Crystal record: Ag3Bi2AsS6 (P-3m1)

This crystal was derived from Ag3Bi2SbS6 (P3m1; itself made from AgBiS2 by substitution) by replacing Sb by As.

PBE: plane-wave DFT (VASP), gave the structure
PET-OMat-S: machine-learned potential, relaxed for itself

Computing times, on virtual CPUs of a shared server
Method | k-points | One run
PBE (VASP) | 9×9×2 | 3.5 min on 1 CPU
r2SCAN (VASP) | 9×9×2 | 24 min on 1 CPU
PET-OMat-S | n/a | under 1 s on 1 CPU
One run is the wall time to compute the 12-atom cell from scratch, at fixed geometry with those k-points, plus any analysis of its bands, orbitals and charges, which differs between methods.

A machine-learned potential finds that this structure, once disturbed, distorts and gains at least 44 meV per atom. The formation energy's elemental references include the S8 molecule.

data_Ag3Bi2AsS6
_symmetry_space_group_name_H-M 'P-3m1'
_symmetry_Int_Tables_number 164
_cell_length_a 3.948
_cell_length_b 3.948
_cell_length_c 19.026
_cell_angle_alpha 90
_cell_angle_beta 90
_cell_angle_gamma 120
loop_
_atom_site_label
_atom_site_fract_x
_atom_site_fract_y
_atom_site_fract_z
S1 0.3333 0.6667 0.4169
S2 0 0 0.2387
S3 0.6667 0.3333 0.0732
Ag1 0 0 0.5
Ag2 0.3333 0.6667 0.1538
As1 0 0 0
Bi1 0.6667 0.3333 0.3277

Ag has 6 S at 2.75 to 2.79 Å; Bi has 6 S at 2.84 Å; As has 6 S at 2.67 Å.

Formation energy (eV/atom): PBE gives −0.145, PET-OMat-S gives −0.144
Volume per atom (Å³): PBE gives 21.40, PET-OMat-S gives 21.47

It has no band gap in PBE.

At 0 K, PET-OMat-S finds it unstable, with imaginary vibration at the zone centre (down to 159i cm⁻¹).